Tetragonal ScZr2C3 from first principles

The starting structure is that of ZrC (Fm-3m), with 1/3 of the Zr replaced by Sc in one ordered arrangement.

LDA: plane-wave DFT (GPAW), gave the structure
PET-OMAD-S: machine-learned potential, relaxed for itself

Computing times, on virtual CPUs of a shared server
Method | k-points | One run
LDA (GPAW) | 11×11×11 | 13 min on 2 CPUs
PET-OMAD-S | n/a | under 1 s on 1 CPU
One run is the wall time to compute the 6-atom cell from scratch, at fixed geometry with those k-points, plus any analysis of its bands, orbitals and charges, which differs between methods.

The density of states is a broadened average over interpolated bands, and can be 20% or more from the value at the Fermi level itself. The formation energy's elemental references include diamond-cubic C.

The crystal is tetragonal, I4/mmm (No. 139), with a = 3.264 Å, c = 13.837 Å. Its sites are C 2b (0, 0, 1/2), 4e (0, 0, 0.1672); Sc 2a (0, 0, 0); Zr 4e (0, 0, 0.3345).

At 0 K, PET-OMAD-S finds no imaginary vibration in a supercell of 24 atoms.

Formation energy (eV/atom): LDA gives −0.743, PET-OMAD-S gives −0.709
Volume per atom (Å³): LDA gives 12.28, PET-OMAD-S gives 12.63
Bulk modulus (GPa): PET-OMAD-S gives 205
Density of states at E_F (states/eV per atom): LDA gives 0.32

It has no band gap in LDA, and the states at the Fermi level are mainly C p and Zr d.